Trigonal NaTiNI from first principles

The starting structure is that of NaLuS2 (R-3m), with S replaced by equal parts of N and I and Lu replaced by Ti in one ordered arrangement.

The geometry is from PBEsol (Quantum ESPRESSO, 40 Ry cutoff) under symmetry constraints. Single-point runs followed with r2SCAN (VASP). Values from the machine-learned potential PET-OMat-S follow a separate relaxation.

Computing times, on virtual CPUs of a shared server
Method | k-points | One run
PBEsol (Quantum ESPRESSO) | 12×12×12 | 1.7 min on 8 CPUs
r2SCAN (VASP) | 12×12×12 | not given
PET-OMat-S | n/a | under 1 s on 1 CPU
One run is the wall time to compute the 4-atom cell from scratch, at fixed geometry with those k-points, plus any analysis of its bands, orbitals and charges, which differs between methods.

A machine-learned potential finds that this structure, once disturbed, distorts and gains at least 69 meV per atom. The density of states is a broadened average over interpolated bands, and can be 20% or more from the value at the Fermi level itself. The formation energy's elemental references include the I2 molecule. The Fermi velocity is from interpolated bands, which at times puts it 10 to 20% too low. Bulk NaTiNI was computed with parallel spins. At its relaxed geometry under PBEsol, one antiparallel start ends about 35 meV per magnetic atom higher, and no other order was tried.

Property | Method and value
Formation energy (eV/atom) | PBEsol gives −0.845, PET-OMat-S gives −0.732
Spin moment per atom (μB) | PBEsol gives 0.22, r2SCAN gives 0.25
Volume per atom (Å³) | PBEsol gives 17.80, PET-OMat-S gives 18.73
Bulk modulus (GPa) | PET-OMat-S gives 59
Density of states at E_F (states/eV per atom) | PBEsol gives 0.44, r2SCAN gives 0.23
Mean Fermi velocity (10⁵ m/s) | PBEsol gives 1.9, r2SCAN gives 2.5

It has no band gap in PBEsol, and the states at the Fermi level are mainly Ti d.

At 0 K, PET-OMat-S finds a vibration that is very soft or unstable.

The crystal is trigonal, R3m (No. 160, hexagonal axes), with a = 3.415 Å, c = 21.144 Å. Its sites are N 3a (0, 0, 0.7713); Na 3a (0, 0, 0.0234); Ti 3a (0, 0, 0.4677); I 3a (0, 0, 0.2376).